Relaxed structures from a DFT study of Ru on Al's site in Y3Al5O12 (Ia-3d)

They can include metastable forms and reference structures, such as a clean host or a free molecule. Learned potentials proposed many of the starting structures, and made any amorphous part.

A periodic cell (Al39O96RuY24, atomic moments summing to 1 μB), relaxed in r2SCAN:
160
Lattice="0 0 -12.0104 0 12.0104 0 12.0104 0 0" pbc="T T T"
Y 3.034 1.511 -11.996
Al 8.962 1.518 -12.003
Y 9.009 4.512 -12.007
O 5.401 1.792 -11.64
O 6.608 4.221 -11.64
O 0.62 7.778 -11.642
O 11.326 10.118 -11.634
O 7.775 0.367 -11.391
O 4.22 5.638 -11.408
O 10.225 6.384 -11.402
O 1.889 11.633 -11.33
O 9.602 2.632 -10.795
O 2.418 3.382 -10.784
O 8.403 8.639 -10.793
O 3.627 9.36 -10.796
Y 0.011 3.018 -10.499
Al 6.004 3.01 -10.507
Al 0.001 8.961 -10.491
Y 6.005 9 -10.505
O 0.37 5.401 -10.219
O 6.374 6.612 -10.222
O 5.626 11.402 -10.225
O 11.637 0.715 -10.081
O 3.381 1.228 -9.596
O 8.637 4.791 -9.612
O 2.633 7.221 -9.612
O 9.382 10.802 -9.604
O 7.218 2.4 -9.378
O 4.796 3.618 -9.373
O 10.794 8.383 -9.356
O 1.211 9.607 -9.382
Y 1.501 0.02 -8.983
Al 4.502 -0.001 -9.005
Al 10.493 0.003 -8.954
Al 3.012 3.014 -8.999
Al 9.004 3.003 -9.004
Al 1.504 6.005 -9.003
Y 4.505 6.008 -9.003
Al 7.505 6.005 -9.006
Y 10.507 6.003 -9
Al 3.002 9.008 -9.009
Al 9.009 9.008 -9.004
Y 7.498 12.007 -9.006
O 1.235 2.425 -8.624
O 10.791 3.61 -8.636
O 4.79 8.402 -8.634
O 7.22 9.614 -8.638
O 9.35 1.216 -8.376
O 2.641 4.799 -8.394
O 8.634 7.22 -8.399
O 3.371 10.793 -8.403
O 5.638 0.602 -7.792
O 6.374 5.401 -7.791
O 0.372 6.607 -7.79
O 11.639 11.383 -7.768
Al 0 3.009 -7.507
Y 6.007 3.007 -7.506
Y 0.003 9.01 -7.497
Al 6.007 9.007 -7.505
O 3.621 2.639 -7.216
O 8.398 3.377 -7.217
O 2.397 8.638 -7.221
O 9.61 9.378 -7.217
O 1.793 0.37 -6.614
O 10.222 5.636 -6.61
O 4.22 6.375 -6.609
O 7.79 11.637 -6.606
O 11.401 1.786 -6.388
O 0.604 4.22 -6.371
O 6.609 7.791 -6.375
O 5.4 10.222 -6.374
Al 0 0 -6.005
Al 6.006 0 -6.005
Al 3.009 1.504 -6.01
Y 9 1.504 -6.002
Y 3.007 4.504 -6.005
Al 9.008 4.505 -6.002
Al 0.001 6.005 -6.005
Al 6.006 6.005 -6.005
Al 3.004 7.505 -6.008
Y 9.005 7.505 -6.006
Y 3.011 10.506 -6.008
Al 9.002 10.506 -6.001
O 6.611 1.788 -5.637
O 5.402 4.218 -5.635
O 11.408 7.79 -5.639
O 0.61 10.224 -5.623
O 4.222 0.372 -5.405
O 7.792 5.635 -5.401
O 1.789 6.374 -5.401
O 10.219 11.639 -5.397
O 2.402 2.632 -4.793
O 9.615 3.372 -4.789
O 3.613 8.632 -4.793
O 8.391 9.37 -4.795
Al 6.005 3.002 -4.506
Y 12.008 3 -4.514
Al 0.001 9.001 -4.503
Y 6.004 9.004 -4.505
O 0.372 0.627 -4.243
O 11.64 5.403 -4.221
O 5.637 6.608 -4.219
O 6.374 11.408 -4.219
O 8.64 1.217 -3.607
O 3.377 4.79 -3.611
O 9.37 7.211 -3.617
O 2.661 10.794 -3.635
O 4.791 2.396 -3.372
O 7.221 3.608 -3.376
O 1.221 8.4 -3.375
O 10.777 9.585 -3.387
Al 1.518 12.007 -3.057
Y 4.514 0.003 -3.005
Al 7.51 0 -3.006
Al 3.002 3.002 -3.007
Al 9.009 3.002 -3.002
Y 1.505 6.007 -3.011
Al 4.506 6.005 -3.005
Y 7.506 6.002 -3.007
Al 10.508 6.005 -3.008
Al 3.007 9.007 -3.007
Al 8.999 8.996 -3.011
Y 10.51 11.99 -3.028
O 1.217 3.627 -2.655
O 10.8 2.403 -2.629
O 7.215 8.392 -2.638
O 4.793 9.61 -2.632
O 2.629 1.208 -2.406
O 9.378 4.789 -2.399
O 3.374 7.219 -2.399
O 8.63 10.782 -2.414
O 0.375 11.295 -1.929
O 6.385 0.608 -1.786
O 5.637 5.398 -1.789
O 11.641 6.609 -1.792
Al 0 3.049 -1.52
Y 6.007 3.01 -1.505
Al 6.007 9 -1.504
Y 12.001 8.992 -1.512
O 8.384 2.65 -1.214
O 3.608 3.371 -1.218
O 9.594 8.628 -1.227
O 2.409 9.378 -1.215
O 10.122 0.377 -0.68
O 1.787 5.626 -0.609
O 7.792 6.372 -0.602
O 4.237 11.643 -0.619
O 0.685 1.892 -0.377
O 11.391 4.232 -0.368
O 5.403 7.789 -0.37
O 6.611 10.218 -0.37
Ru 0 0 0
Al 6.006 0 0
Al 3.007 4.504 -0.001
Al 0 6.005 0
Al 6.005 6.005 0
Y 3.002 7.498 -0.004
Al 9.005 7.506 0.001
Al 3.049 10.492 -0.008
Y 8.977 10.499 -0.015

A periodic cell (Al39O96RuY24, charge +2, atomic moments summing to 2.9 μB), relaxed in r2SCAN:
160
Lattice="0 0 -12.0104 0 12.0104 0 12.0104 0 0" pbc="T T T"
Y 3.097 1.532 -11.995
Al 8.96 1.534 -11.98
Al 3 4.512 -12.008
Y 8.998 4.514 -12.008
O 5.402 1.792 -11.64
O 6.619 4.22 -11.642
O 0.6 7.789 -11.647
O 11.408 10.198 -11.632
O 7.789 0.364 -11.412
O 4.217 5.636 -11.405
O 10.229 6.373 -11.409
O 1.812 11.631 -11.408
O 9.642 2.626 -10.788
O 2.384 3.367 -10.802
O 8.399 8.638 -10.806
O 3.611 9.378 -10.797
Al 6.013 3.012 -10.506
Y 0.015 3.098 -10.478
Al 0.03 8.959 -10.476
Y 5.998 8.991 -10.501
O 11.633 0.602 -10.198
O 0.37 5.402 -10.218
O 6.374 6.611 -10.224
O 5.638 11.409 -10.229
O 3.367 1.208 -9.627
O 8.644 4.787 -9.614
O 2.625 7.23 -9.616
O 9.385 10.788 -9.642
O 7.231 2.395 -9.387
O 4.786 3.601 -9.382
O 10.797 8.4 -9.379
O 1.223 9.641 -9.385
Al 4.512 0.002 -9.011
Al 3.008 3.007 -9.003
Al 9.008 3.007 -9.001
Al 1.504 6.013 -8.998
Y 4.503 6.008 -9.006
Al 7.504 6 -9.009
Y 10.501 6.013 -8.991
Al 3.01 9.007 -9.003
Al 9.003 9.001 -9.008
Y 7.497 12.007 -8.998
Al 10.477 11.98 -8.96
Y 1.534 0.015 -8.913
O 1.208 2.384 -8.643
O 10.806 3.612 -8.638
O 4.791 8.409 -8.636
O 7.223 9.614 -8.643
O 9.379 1.213 -8.4
O 2.628 4.786 -8.409
O 8.636 7.22 -8.408
O 3.372 10.806 -8.399
O 5.636 0.605 -7.795
O 6.373 5.395 -7.794
O 0.368 6.619 -7.791
O 11.647 11.411 -7.789
Al 0.002 3 -7.498
Y 6.008 3.003 -7.508
Y 0.003 8.998 -7.496
Al 6.011 9.008 -7.503
O 3.602 2.628 -7.224
O 8.409 3.374 -7.22
O 2.396 8.643 -7.223
O 9.616 9.386 -7.231
O 1.792 0.37 -6.608
O 10.224 5.637 -6.611
O 4.217 6.373 -6.615
O 7.791 11.642 -6.619
O 11.409 1.781 -6.373
O 0.606 4.216 -6.375
O 6.616 7.793 -6.373
O 5.399 10.223 -6.374
Al 0 0 -6.005
Al 6.005 0 -6.005
Al 3.013 1.504 -5.998
Y 8.991 1.509 -6.013
Y 3.004 4.503 -6.003
Al 9.009 4.507 -6
Al 0 6.005 -6.005
Al 6.006 6.005 -6.005
Al 3.002 7.503 -6.01
Y 9.007 7.507 -6.007
Y 3.02 10.501 -5.998
Al 8.998 10.506 -6.013
O 6.612 1.786 -5.637
O 5.395 4.216 -5.638
O 11.405 7.794 -5.636
O 0.602 10.229 -5.637
O 4.22 0.368 -5.392
O 7.794 5.637 -5.395
O 1.787 6.373 -5.399
O 10.219 11.64 -5.402
O 2.395 2.624 -4.78
O 9.615 3.367 -4.788
O 3.602 8.636 -4.79
O 8.409 9.382 -4.786
Al 6 3.001 -4.507
Y 12.008 3.012 -4.514
Y 6.003 9.006 -4.503
Al 12.008 9.011 -4.512
O 0.364 0.599 -4.222
O 11.643 5.391 -4.22
O 5.638 6.615 -4.217
O 6.375 11.405 -4.216
O 8.639 1.204 -3.612
O 3.375 4.79 -3.602
O 9.383 7.224 -3.602
O 2.632 10.797 -3.61
O 4.787 2.396 -3.367
O 7.22 3.601 -3.375
O 1.205 8.398 -3.372
O 10.802 9.626 -3.367
Al 1.534 0.03 -3.051
Y 10.478 11.995 -3.097
Y 4.514 0.003 -3.012
Al 3.008 3.009 -3.003
Al 9.002 3.002 -3.007
Y 1.51 5.997 -3.02
Al 4.507 6.01 -3.001
Y 7.508 6.002 -3.004
Al 10.507 5.997 -3.012
Al 3.003 9.003 -3.009
Al 9.003 9.003 -3.008
Al 7.498 12.008 -3
O 10.788 2.369 -2.626
O 1.214 3.61 -2.632
O 7.225 8.409 -2.628
O 4.78 9.615 -2.624
O 2.626 1.222 -2.368
O 9.386 4.779 -2.395
O 3.367 7.223 -2.396
O 8.644 10.802 -2.384
O 6.373 0.601 -1.782
O 5.637 5.399 -1.787
O 11.641 6.608 -1.792
O 0.378 11.408 -1.812
Y 6.013 3.019 -1.509
Al 11.98 3.05 -1.534
Y 11.996 8.913 -1.533
Al 5.998 8.998 -1.504
O 8.4 2.632 -1.213
O 3.612 3.372 -1.205
O 9.627 8.643 -1.208
O 2.369 9.384 -1.222
O 10.199 0.378 -0.602
O 1.782 5.637 -0.601
O 7.795 6.375 -0.606
O 4.222 11.646 -0.599
O 0.603 1.812 -0.378
O 11.411 4.222 -0.364
O 5.392 7.79 -0.368
O 6.608 10.218 -0.371
Ru 0 0 0
Al 6.005 0 0
Al 0 6.005 0
Al 6.005 6.005 0
Y 3.013 7.496 -0.003
Al 9.011 7.498 -0.002
Al 3.051 10.476 -0.031
Y 8.914 10.478 -0.015

A periodic cell (Al19O48RuY12, charge +2, net moment 3 μB), relaxed in HSE06:
80
Lattice="6.0052 6.0052 -6.0052 6.0052 6.0052 6.0052 6.0052 -6.0052 -6.0052" pbc="T T T"
O 11.644 0.589 -10.211
Al 10.481 -0.026 -8.965
O 13.219 2.39 -8.645
O 9.374 1.212 -8.404
Al 12.006 2.99 -7.502
O 8.384 3.373 -7.225
O 7.79 -0.361 -6.616
O 6.596 -4.206 -6.377
O 11.404 1.785 -6.366
O 12.615 4.208 -6.373
Al 8.997 -1.494 -6.013
Y 9.002 1.495 -6.018
Al 9.053 4.474 -6.033
Y 14.915 4.469 -6.02
O 6.602 1.789 -5.647
O 10.216 -0.366 -5.402
O 7.806 5.636 -5.417
O 13.801 6.365 -5.41
O 8.397 -2.636 -4.799
O 14.404 2.629 -4.796
O 9.615 3.365 -4.797
Y 6.02 -2.902 -4.474
Al 6.033 2.959 -4.475
Y 12.003 3 -4.504
O 6.372 -0.603 -4.21
O 12.372 0.597 -4.217
O 11.65 5.397 -4.223
O 8.635 1.211 -3.616
O 15.385 4.788 -3.629
O 9.376 7.214 -3.619
O 4.796 2.397 -3.367
O 7.225 3.628 -3.375
O 13.223 8.396 -3.38
Y 10.474 -0.013 -3.104
Al 3.004 -3.002 -3.005
Y 4.504 0.011 -3.001
Al 7.502 0.006 -2.993
Al 3.004 3.003 -3.004
Al 9.01 3.003 -3.004
Al 10.516 6 -3.016
Y 13.507 5.995 -3.008
Y 7.548 6.018 -2.904
O 4.797 -2.392 -2.631
O 10.793 2.376 -2.633
O 13.223 3.61 -2.639
O 8.642 -1.208 -2.391
O 2.633 1.22 -2.378
O 9.384 4.794 -2.393
O 6.366 0.607 -1.786
O 5.648 5.41 -1.791
O 11.644 6.609 -1.798
Y 6.017 3.008 -1.5
Al 11.985 3.047 -1.533
Y 11.998 8.907 -1.54
O 8.403 2.639 -1.212
O 3.615 3.378 -1.212
O 9.622 8.643 -1.21
O 4.218 -0.361 -0.599
O 10.213 0.368 -0.592
O 7.803 6.374 -0.606
O 11.415 4.216 -0.362
Ru 0.002 0.001 -0.003
Al 6.006 0 -0.001
Y 3.103 1.537 0.012
Al 8.966 1.53 0.024
Y 9.015 4.511 0.008
Al 6.007 6.005 -0.001
Al 12.011 6.005 -0.002
Al 9.022 7.501 0.004
O 5.403 1.797 0.364
O 6.615 4.221 0.359
O 11.423 10.211 0.367
O 10.228 6.367 0.608
O 9.635 2.632 1.216
Al 6.012 3.015 1.493
O 8.645 4.793 2.394
O 4.799 3.616 2.635
Al 3.005 3.003 3.001
Al 7.539 6.032 2.957
O 6.377 5.415 4.203

A periodic cell (Al19O48RuY12, charge +1, net moment 2 μB), relaxed in HSE06:
80
Lattice="6.0052 6.0052 -6.0052 6.0052 6.0052 6.0052 6.0052 -6.0052 -6.0052" pbc="T T T"
O 11.637 0.629 -10.167
Al 10.486 -0.016 -8.968
O 13.225 2.4 -8.642
O 9.363 1.21 -8.395
Al 12.009 2.996 -7.506
O 8.396 3.371 -7.222
O 7.794 -0.367 -6.613
O 6.638 -4.153 -6.377
O 11.406 1.785 -6.375
O 12.616 4.209 -6.372
Al 9.003 -1.499 -6.01
Al 6.007 0 -6.007
Y 9.005 1.501 -6.013
Al 9.051 4.479 -6.024
Y 14.954 4.487 -6.02
O 6.615 1.78 -5.642
O 10.215 -0.364 -5.402
O 7.856 5.635 -5.381
O 13.793 6.37 -5.4
O 8.408 -2.634 -4.793
O 14.409 2.633 -4.797
O 9.624 3.359 -4.796
Y 6.021 -2.943 -4.487
Al 6.022 2.961 -4.483
Y 12.004 2.995 -4.512
O 6.372 -0.605 -4.211
O 12.376 0.607 -4.226
O 11.645 5.4 -4.221
O 8.641 1.21 -3.61
O 15.383 4.79 -3.617
O 9.376 7.217 -3.607
O 4.797 2.388 -3.359
O 7.221 3.616 -3.372
O 13.22 8.402 -3.372
Y 10.494 -0.013 -3.065
Al 3.004 -3.003 -3.004
Y 4.509 0.007 -2.997
Al 7.505 0.002 -2.997
Al 3.004 3.003 -3.005
Al 9.008 3.003 -3.004
Al 10.514 6.003 -3.011
Y 13.513 5.997 -3.013
Y 7.519 6.021 -2.946
O 13.221 3.617 -2.652
O 4.796 -2.396 -2.636
O 10.797 2.392 -2.636
O 8.643 -1.212 -2.4
O 2.636 1.216 -2.393
O 9.376 4.797 -2.399
O 6.374 0.606 -1.788
O 5.642 5.397 -1.783
O 11.648 6.61 -1.798
Y 6.012 3.008 -1.497
Al 11.997 3.044 -1.527
Y 11.998 8.95 -1.516
O 8.394 2.649 -1.212
O 3.609 3.372 -1.213
O 9.611 8.638 -1.215
O 4.225 -0.363 -0.608
O 10.164 0.373 -0.628
O 7.803 6.368 -0.607
O 11.404 4.225 -0.366
Ru 0.002 0 -0.001
Al 6.007 0 -0.002
Y 3.064 1.521 0.011
Al 8.967 1.527 0.015
Y 9.016 4.506 0.007
Al 6.006 6.006 -0.002
Al 9.016 7.503 0.001
O 5.402 1.795 0.364
O 6.612 4.22 0.366
O 11.38 10.16 0.368
O 10.226 6.372 0.604
O 9.622 2.635 1.214
Al 6.009 3.01 1.497
O 8.655 4.795 2.388
O 4.795 3.605 2.635
Al 3.004 3.003 3.001
Al 7.532 6.022 2.959
O 6.379 5.377 4.157

A periodic cell (Al19O48RuY12, net moment 1 μB), relaxed in HSE06:
80
Lattice="6.0052 6.0052 -6.0052 6.0052 6.0052 6.0052 6.0052 -6.0052 -6.0052" pbc="T T T"
O 11.646 0.699 -10.096
Al 10.499 0.005 -8.959
O 13.238 2.417 -8.631
O 9.353 1.212 -8.377
Al 12.013 3.002 -7.507
O 8.414 3.375 -7.213
O 7.792 -0.376 -6.606
O 6.682 -4.124 -6.377
O 11.409 1.787 -6.382
O 12.615 4.211 -6.366
Al 9.008 -1.501 -6.002
Al 6.007 0.001 -6.004
Y 8.999 1.497 -6.007
Al 9.052 4.49 -6.008
Y 14.988 4.496 -6.013
O 6.624 1.78 -5.639
O 10.219 -0.362 -5.398
O 13.789 6.37 -5.388
O 7.886 5.633 -5.334
O 8.415 -2.632 -4.786
O 14.417 2.64 -4.793
O 9.634 3.352 -4.794
Y 6.015 -2.992 -4.495
Al 6.006 2.963 -4.485
Y 12.011 2.994 -4.502
O 6.371 -0.599 -4.209
O 12.382 0.626 -4.234
O 11.636 5.404 -4.219
O 8.645 1.215 -3.604
O 15.391 4.801 -3.597
O 9.379 7.222 -3.598
O 7.216 3.603 -3.373
O 13.227 8.405 -3.371
O 4.796 2.378 -3.345
Al 3.006 -3.002 -3.002
Y 4.506 0.002 -2.995
Al 7.513 0.002 -3
Y 10.514 -0.012 -3.023
Al 3.006 3.004 -3.001
Al 9.011 3.004 -3.001
Y 7.513 6.02 -2.98
Al 10.509 6.005 -3.003
Y 13.508 6.005 -3.007
O 13.226 3.63 -2.655
O 4.796 -2.399 -2.634
O 10.806 2.403 -2.628
O 8.644 -1.215 -2.405
O 2.63 1.208 -2.403
O 9.377 4.791 -2.398
O 6.384 0.602 -1.784
O 5.642 5.382 -1.768
O 11.648 6.606 -1.792
Y 6.012 3.015 -1.495
Al 12.015 3.045 -1.517
Y 12.009 8.997 -1.512
O 8.387 2.653 -1.209
O 3.605 3.368 -1.208
O 9.607 8.641 -1.217
O 10.135 0.371 -0.669
O 4.233 -0.364 -0.616
O 7.804 6.371 -0.604
O 11.396 4.226 -0.362
Ru 0.004 0 0.001
Al 6.007 0.001 0.002
Y 3.033 1.508 0.013
Al 8.97 1.516 0.005
Y 9.021 4.51 0.002
Al 6.009 6.006 0.002
Al 9.014 7.51 -0.001
O 5.405 1.796 0.363
O 6.613 4.22 0.381
O 11.34 10.129 0.374
O 10.228 6.384 0.604
O 9.608 2.631 1.21
Al 6.008 3.004 1.505
O 8.668 4.794 2.373
O 4.784 3.592 2.628
Al 3.006 3.003 3.004
Al 7.525 6.002 2.957
O 6.378 5.307 4.094

A periodic cell (Al19O48RuY12, charge -1), relaxed in HSE06:
80
Lattice="6.0052 6.0052 -6.0052 6.0052 6.0052 6.0052 6.0052 -6.0052 -6.0052" pbc="T T T"
O 11.623 0.733 -10.066
Al 10.495 0.008 -8.953
O 13.235 2.418 -8.643
O 9.339 1.209 -8.369
Al 12.017 3.004 -7.52
O 8.427 3.377 -7.212
O 7.791 -0.39 -6.608
O 6.739 -4.058 -6.396
O 11.412 1.784 -6.398
O 12.611 4.21 -6.37
Al 9.011 -1.512 -6.002
Al 6.007 0.001 -6.007
Y 8.998 1.494 -6.003
Al 9.066 4.488 -5.999
Y 15.045 4.518 -6.013
O 6.647 1.768 -5.64
O 10.217 -0.363 -5.408
O 13.779 6.372 -5.367
O 7.953 5.616 -5.275
O 8.425 -2.635 -4.784
O 14.417 2.641 -4.792
O 9.651 3.334 -4.797
Y 6.009 -3.031 -4.518
Al 5.999 2.945 -4.49
Y 12.014 2.995 -4.513
O 6.373 -0.597 -4.214
O 12.378 0.641 -4.239
O 11.62 5.405 -4.224
O 8.648 1.215 -3.602
O 15.388 4.801 -3.585
O 9.376 7.229 -3.589
O 7.21 3.585 -3.378
O 13.227 8.41 -3.366
O 4.798 2.361 -3.335
Al 3.004 -3.002 -3.005
Y 4.521 -0.003 -2.995
Al 7.519 -0.005 -3.005
Y 10.523 -0.005 -2.972
Al 3.004 3.002 -3.004
Al 9.009 3.003 -3.004
Y 7.497 6.008 -3.035
Al 10.499 6.01 -3.003
Y 13.499 6.008 -3.015
O 13.222 3.644 -2.672
O 4.791 -2.404 -2.642
O 10.807 2.42 -2.63
O 8.642 -1.224 -2.423
O 2.631 1.203 -2.423
O 9.371 4.79 -2.405
O 6.399 0.6 -1.783
O 5.64 5.368 -1.769
O 11.647 6.605 -1.796
Y 6.004 3.012 -1.493
Al 12.02 3.06 -1.519
Y 12.007 9.039 -1.489
O 8.367 2.673 -1.209
O 3.603 3.365 -1.217
O 9.59 8.64 -1.226
O 10.063 0.39 -0.737
O 4.239 -0.368 -0.64
O 7.801 6.37 -0.599
O 11.375 4.238 -0.369
Al 6.007 0 -0.001
Y 2.975 1.488 0.002
Al 8.951 1.517 -0.01
Y 9.022 4.516 -0.005
Al 6.006 6.006 -0.001
Al 9.008 7.518 -0.007
O 5.408 1.795 0.362
O 6.606 4.223 0.39
O 11.276 10.062 0.389
O 10.229 6.397 0.599
O 9.591 2.629 1.202
Al 6.002 3.002 1.511
O 8.679 4.798 2.36
O 4.782 3.585 2.633
Al 7.522 5.998 2.943
Al 3.004 3.003 3.001
O 6.396 5.269 4.055
Ru 6.006 6.005 6.003

A periodic cell (Al19O48RuY12, charge +3, net moment 2 μB), relaxed in HSE06:
80
Lattice="6.0052 6.0052 -6.0052 6.0052 6.0052 6.0052 6.0052 -6.0052 -6.0052" pbc="T T T"
O 11.621 0.552 -10.257
Al 10.46 -0.04 -8.954
O 13.213 2.378 -8.648
O 9.374 1.215 -8.402
Al 12.003 2.984 -7.499
O 8.365 3.389 -7.23
O 7.789 -0.355 -6.621
O 6.582 -4.208 -6.372
O 11.405 1.779 -6.36
O 12.614 4.206 -6.374
Al 8.991 -1.491 -6.018
Al 6.006 0 -6.007
Y 8.999 1.498 -6.02
Al 9.066 4.465 -6.036
Y 14.898 4.457 -6.022
O 6.604 1.787 -5.649
O 10.213 -0.364 -5.405
O 7.782 5.628 -5.439
O 13.808 6.36 -5.418
O 8.397 -2.631 -4.798
O 14.398 2.623 -4.796
O 9.615 3.365 -4.795
Y 6.035 -2.866 -4.466
Al 6.043 2.95 -4.472
Y 12 3 -4.51
O 6.375 -0.602 -4.208
O 12.368 0.585 -4.203
O 11.657 5.393 -4.226
O 8.631 1.208 -3.618
O 15.378 4.783 -3.638
O 9.375 7.21 -3.624
O 4.798 2.401 -3.37
O 7.229 3.641 -3.378
O 13.222 8.394 -3.381
Y 10.458 -0.015 -3.133
Al 3.004 -3.002 -3.004
Y 4.514 0.017 -2.996
Al 7.497 0.008 -2.984
Al 3.004 3.003 -3.004
Al 9.009 3.003 -3.005
Al 10.521 5.997 -3.025
Y 13.505 5.989 -3.013
Y 7.561 6.021 -2.876
O 4.796 -2.388 -2.628
O 10.79 2.365 -2.631
O 13.22 3.604 -2.639
O 8.644 -1.204 -2.384
O 2.641 1.223 -2.371
O 9.388 4.797 -2.391
O 6.362 0.612 -1.782
O 5.65 5.42 -1.806
O 11.644 6.608 -1.801
Y 6.018 3.005 -1.5
Al 11.976 3.055 -1.536
Y 11.984 8.872 -1.542
O 8.403 2.641 -1.214
O 3.62 3.383 -1.213
O 9.621 8.636 -1.211
O 4.211 -0.354 -0.59
O 10.237 0.378 -0.57
O 7.805 6.369 -0.604
O 11.415 4.219 -0.36
Ru 0.001 0 -0.002
Al 6.007 0 -0.002
Y 3.121 1.549 0.013
Al 8.953 1.541 0.027
Y 9.02 4.507 0.011
Al 6.007 6.005 -0.002
Al 9.027 7.497 0.009
O 5.405 1.8 0.366
O 6.613 4.227 0.352
O 11.436 10.213 0.363
O 10.229 6.36 0.612
O 9.653 2.617 1.221
Al 6.015 3.022 1.492
O 8.645 4.791 2.393
O 4.804 3.628 2.64
Al 7.559 6.046 2.945
Al 3.003 3.003 3.001
O 6.398 5.454 4.249

A periodic cell (Al19O48RuY12, charge +3, net moment 2 μB), relaxed in DD-RSH-CAM:
80
Lattice="6.0052 6.0052 -6.0052 6.0052 6.0052 6.0052 6.0052 -6.0052 -6.0052" pbc="T T T"
O 11.658 0.551 -10.212
Al 10.497 -0.032 -8.957
Al 9.007 3.011 -8.996
O 13.234 2.424 -8.678
O 9.432 1.224 -8.353
Al 12.064 3.107 -7.597
O 8.389 3.363 -7.209
O 7.772 -0.371 -6.599
O 11.443 1.744 -6.531
O 6.575 -4.205 -6.362
O 12.594 4.167 -6.344
Al 9.007 -1.49 -6.027
Y 8.859 1.498 -5.954
Al 9.061 4.471 -6.033
Y 14.935 4.473 -6.014
O 6.575 1.787 -5.64
O 10.215 -0.328 -5.444
O 7.806 5.636 -5.447
O 13.797 6.352 -5.428
O 8.427 -2.626 -4.809
O 14.407 2.641 -4.792
O 9.639 3.344 -4.811
Y 6.028 -2.897 -4.499
Al 6.025 2.975 -4.477
Y 12.02 3.074 -4.424
O 12.354 0.614 -4.27
O 6.367 -0.593 -4.212
O 11.667 5.405 -4.204
O 8.625 1.209 -3.602
O 15.379 4.8 -3.598
O 9.381 7.212 -3.605
O 4.802 2.416 -3.366
O 7.233 3.609 -3.381
O 13.227 8.386 -3.357
Y 10.467 -0.015 -3.114
Y 4.492 0.026 -3.013
Al 7.493 0.002 -2.992
Al 3.014 3.007 -2.997
Al 9.012 3.006 -2.995
Al 10.52 6.004 -3.008
Y 13.522 6.018 -2.993
Y 7.553 6.019 -2.908
O 4.8 -2.37 -2.653
O 10.797 2.392 -2.63
O 13.207 3.604 -2.628
O 8.639 -1.204 -2.401
O 2.626 1.23 -2.407
O 9.385 4.795 -2.411
O 6.358 0.575 -1.784
O 5.662 5.417 -1.778
O 11.645 6.603 -1.793
Y 6.034 2.968 -1.506
Al 11.978 3.038 -1.513
Y 11.972 8.909 -1.537
O 8.422 2.633 -1.208
O 3.611 3.372 -1.213
O 9.598 8.64 -1.206
O 4.223 -0.363 -0.577
O 10.219 0.368 -0.56
O 7.79 6.362 -0.583
O 11.409 4.213 -0.36
Ru 0.005 0.001 -0.005
Al 5.999 0.009 0.008
Y 3.108 1.535 0.019
Al 8.964 1.524 0.033
Y 9.024 4.496 0.014
Al 6.035 5.88 0.012
Al 11.986 5.996 -0.003
Al 9.008 7.5 0.011
O 5.414 1.785 0.368
O 6.61 4.176 0.368
O 11.441 10.215 0.353
O 10.214 6.364 0.595
O 9.61 2.627 1.231
Al 6.018 2.98 1.507
O 8.626 4.801 2.411
O 4.807 3.604 2.63
Al 7.522 6.054 2.937
Al 3.016 3.008 2.987
O 6.357 5.469 4.187

A periodic cell (Al19O48RuY12, charge +2, net moment 3 μB), relaxed in DD-RSH-CAM:
80
Lattice="6.0052 6.0052 -6.0052 6.0052 6.0052 6.0052 6.0052 -6.0052 -6.0052" pbc="T T T"
O 11.651 0.563 -10.215
Al 10.484 -0.028 -8.969
O 13.218 2.404 -8.644
O 9.374 1.207 -8.421
Al 12.006 2.99 -7.502
O 8.401 3.37 -7.225
O 7.794 -0.357 -6.601
O 6.569 -4.207 -6.367
O 11.418 1.787 -6.365
O 12.604 4.205 -6.37
Al 8.997 -1.495 -6.013
Al 6.007 0 -6.007
Y 9.004 1.5 -6.02
Al 9.049 4.478 -6.036
Y 14.907 4.469 -6.028
O 6.588 1.79 -5.648
O 10.212 -0.363 -5.415
O 7.804 5.645 -5.444
O 13.801 6.365 -5.426
O 8.411 -2.636 -4.8
O 14.417 2.632 -4.8
O 9.598 3.367 -4.801
Y 6.027 -2.895 -4.471
Al 6.035 2.963 -4.479
Y 11.999 2.997 -4.506
O 6.371 -0.591 -4.207
O 12.371 0.581 -4.217
O 11.654 5.412 -4.22
O 8.638 1.207 -3.602
O 15.382 4.787 -3.612
O 9.375 7.212 -3.603
O 4.801 2.414 -3.369
O 7.225 3.611 -3.372
O 13.218 8.41 -3.375
Y 10.476 -0.02 -3.111
Al 3.004 -3.002 -3.004
Y 4.506 0.013 -2.999
Al 7.502 0.007 -2.992
Al 3.004 3.003 -3.004
Al 9.009 3.003 -3.004
Al 10.517 5.999 -3.017
Y 13.512 5.992 -3.01
Y 7.543 6.026 -2.897
O 4.8 -2.405 -2.633
O 10.793 2.395 -2.637
O 13.218 3.591 -2.64
O 8.643 -1.206 -2.406
O 2.637 1.218 -2.397
O 9.38 4.799 -2.407
O 6.364 0.594 -1.789
O 5.648 5.424 -1.791
O 11.648 6.597 -1.801
Y 6.02 3.008 -1.502
Al 11.983 3.043 -1.53
Y 11.991 8.901 -1.538
O 8.421 2.638 -1.208
O 3.601 3.374 -1.208
O 9.607 8.642 -1.208
O 4.217 -0.359 -0.583
O 10.214 0.361 -0.565
O 7.807 6.369 -0.594
O 11.431 4.216 -0.361
Ru 0.002 0.001 -0.002
Al 6.007 0 -0.002
Y 3.111 1.536 0.019
Al 8.969 1.528 0.027
Y 9.015 4.506 0.011
Al 6.007 6.006 -0.002
Al 9.022 7.501 0.005
O 5.415 1.8 0.362
O 6.601 4.219 0.356
O 11.449 10.214 0.359
O 10.225 6.363 0.593
O 9.617 2.636 1.216
Al 6.013 3.015 1.493
O 8.645 4.799 2.413
O 4.8 3.601 2.635
Al 3.004 3.003 3.001
Al 7.534 6.034 2.961
O 6.367 5.443 4.206
